Relaxed structures: Al2TeSe

Sheets with different numbers of (0001) layers were taken from layered Al2TeSe, stacked as in the bulk. Indices refer to the conventional cell of the ordered crystal (R3m). Each sheet stands free in vacuum, and its atoms and in-plane lattice relaxed.

A sheet of Al2TeSe (R3m), 1 layer, relaxed in PBE+D3(BJ) (GPAW):
4
Lattice="3.9001 0 0 -1.9501 3.3776 0 0 0 18.0117" pbc="T T F"
Se 1.95 1.126 6.494
Al 0 0 7.593
Al 0 0 10.15
Te 1.95 1.126 11.519

A sheet of Al2TeSe (R3m), 2 layers, relaxed in PBE+D3(BJ) (GPAW):
8
Lattice="3.8999 0 0 -1.95 3.3774 0 0 0 26.332" pbc="T T F"
Se 1.95 1.126 6.485
Al 0 0 7.584
Al 0 0 10.139
Te 1.95 1.126 11.506
Se 0 2.252 14.829
Al 1.95 1.126 15.925
Al 1.95 1.126 18.479
Te 0 2.252 19.848

A sheet of Al2TeSe (R3m), 3 layers, relaxed in PBE+D3(BJ) (GPAW):
12
Lattice="3.9001 0 0 -1.9501 3.3776 0 0 0 34.6524" pbc="T T F"
Se 1.95 1.126 6.491
Al 0 0 7.588
Al 0 0 10.143
Te 1.95 1.126 11.51
Se 0 2.252 14.821
Al 1.95 1.126 15.916
Al 1.95 1.126 18.469
Te 0 2.252 19.835
Se 0 0 23.144
Al 0 2.252 24.24
Al 0 2.252 26.794
Te 0 0 28.163
